Relaxed structures: Ta2WCN2

Biaxial strain was applied to Ta2WCN2 in the (010) plane. Positive strain is tensile. Indices refer to the conventional cell of the ordered crystal (Pm). On the hexagonal axes of the simpler crystal in which C and N aren't told apart, (010) is of the type {0001}. The atoms and the rest of the lattice relaxed, so that the only stress is the imposed one.

Ta2WCN2 (Pm), -2.4% biaxial strain in the (010) plane, relaxed in PBE (Quantum ESPRESSO):
{"group": "Pm", "cell": {"a": 5.062, "b": 2.933, "c": 5.126, "beta": 119.51}, "sites": [["C", "1a", 0.3958, 0, 0.9938], ["N", "1a", 0.0058, 0, 0.3981], ["N", "1a", 0.6047, 0, 0.6059], ["Ta", "1a", 0.9942, 0, 0.9998], ["Ta", "1b", 0.6648, 0.5, 0.3316], ["W", "1b", 0.3347, 0.5, 0.6708]]}

Ta2WCN2 (Pm), -1.2% biaxial strain in the (010) plane, relaxed in PBE (Quantum ESPRESSO):
{"group": "Pm", "cell": {"a": 5.125, "b": 2.914, "c": 5.189, "beta": 119.51}, "sites": [["C", "1a", 0.3938, 0, 0.9935], ["N", "1a", 0.0058, 0, 0.3963], ["N", "1a", 0.6065, 0, 0.6079], ["Ta", "1a", 0.9943, 0, 0.9998], ["Ta", "1b", 0.6648, 0.5, 0.3314], ["W", "1b", 0.3348, 0.5, 0.6711]]}

Ta2WCN2 (Pm), +1.2% biaxial strain in the (010) plane, relaxed in PBE (Quantum ESPRESSO):
{"group": "Pm", "cell": {"a": 5.249, "b": 2.883, "c": 5.315, "beta": 119.51}, "sites": [["C", "1a", 0.3905, 0, 0.9929], ["N", "1a", 0.0058, 0, 0.3931], ["N", "1a", 0.6095, 0, 0.6114], ["Ta", "1a", 0.9944, 0, 0.9999], ["Ta", "1b", 0.6647, 0.5, 0.3311], ["W", "1b", 0.3351, 0.5, 0.6716]]}

Ta2WCN2 (Pm), +2.4% biaxial strain in the (010) plane, relaxed in PBE (Quantum ESPRESSO):
{"group": "Pm", "cell": {"a": 5.311, "b": 2.87, "c": 5.378, "beta": 119.51}, "sites": [["C", "1a", 0.3889, 0, 0.9925], ["N", "1a", 0.0058, 0, 0.3918], ["N", "1a", 0.6109, 0, 0.613], ["Ta", "1a", 0.9945, 0, 0.9999], ["Ta", "1b", 0.6647, 0.5, 0.3309], ["W", "1b", 0.3352, 0.5, 0.6719]]}

Ta2WCN2 (Pm), +2.4% biaxial strain in the (010) plane, other dimensions held, relaxed in PBE (Quantum ESPRESSO):
{"group": "Pm", "cell": {"a": 5.311, "b": 2.898, "c": 5.378, "beta": 119.51}, "sites": [["C", "1a", 0.389, 0, 0.9925], ["N", "1a", 0.0057, 0, 0.3917], ["N", "1a", 0.611, 0, 0.613], ["Ta", "1a", 0.9943, 0, 0.9999], ["Ta", "1b", 0.6646, 0.5, 0.3309], ["W", "1b", 0.3354, 0.5, 0.6721]]}
